Relaxed structures: Al4C3

Biaxial strain was applied to Al4C3 in the (0001) plane. Positive strain is tensile. The atoms and the rest of the lattice relaxed, so that the only stress is the imposed one.

Al4C3 (R-3m), relaxed in vdW-DF (SIESTA):
{"group": "R-3m", "cell": {"a": 3.378, "c": 25.423}, "sites": [["Al", "6c", 0, 0, 0.1296], ["Al", "6c", 0, 0, 0.2935], ["C", "3a", 0, 0, 0], ["C", "6c", 0, 0, 0.2169]]}

Al4C3 (R-3m), -3% biaxial strain in the (0001) plane, relaxed in PBE (VASP):
{"group": "R-3m", "cell": {"a": 3.253, "c": 25.354}, "sites": [["Al", "6c", 0, 0, 0.1299], ["Al", "6c", 0, 0, 0.2935], ["C", "3a", 0, 0, 0], ["C", "6c", 0, 0, 0.2175]]}

Al4C3 (R-3m), -3% biaxial strain in the (0001) plane, relaxed in r2SCAN (VASP):
{"group": "R-3m", "cell": {"a": 3.234, "c": 25.14}, "sites": [["Al", "6c", 0, 0, 0.1301], ["Al", "6c", 0, 0, 0.2935], ["C", "3a", 0, 0, 0], ["C", "6c", 0, 0, 0.2175]]}

Al4C3 (R-3m), -1.5% biaxial strain in the (0001) plane, relaxed in PBE (VASP):
{"group": "R-3m", "cell": {"a": 3.304, "c": 25.234}, "sites": [["Al", "6c", 0, 0, 0.1299], ["Al", "6c", 0, 0, 0.2935], ["C", "3a", 0, 0, 0], ["C", "6c", 0, 0, 0.2171]]}

Al4C3 (R-3m), +3% biaxial strain in the (0001) plane, relaxed in vdW-DF (SIESTA):
{"group": "R-3m", "cell": {"a": 3.48, "c": 25.22}, "sites": [["Al", "6c", 0, 0, 0.1298], ["Al", "6c", 0, 0, 0.2934], ["C", "3a", 0, 0, 0], ["C", "6c", 0, 0, 0.2163]]}

Al4C3 (R-3m), +3% biaxial strain in the (0001) plane, other dimensions held, relaxed in PBE (VASP):
{"group": "R-3m", "cell": {"a": 3.454, "c": 25.12}, "sites": [["Al", "6c", 0, 0, 0.13], ["Al", "6c", 0, 0, 0.2934], ["C", "3a", 0, 0, 0], ["C", "6c", 0, 0, 0.2163]]}
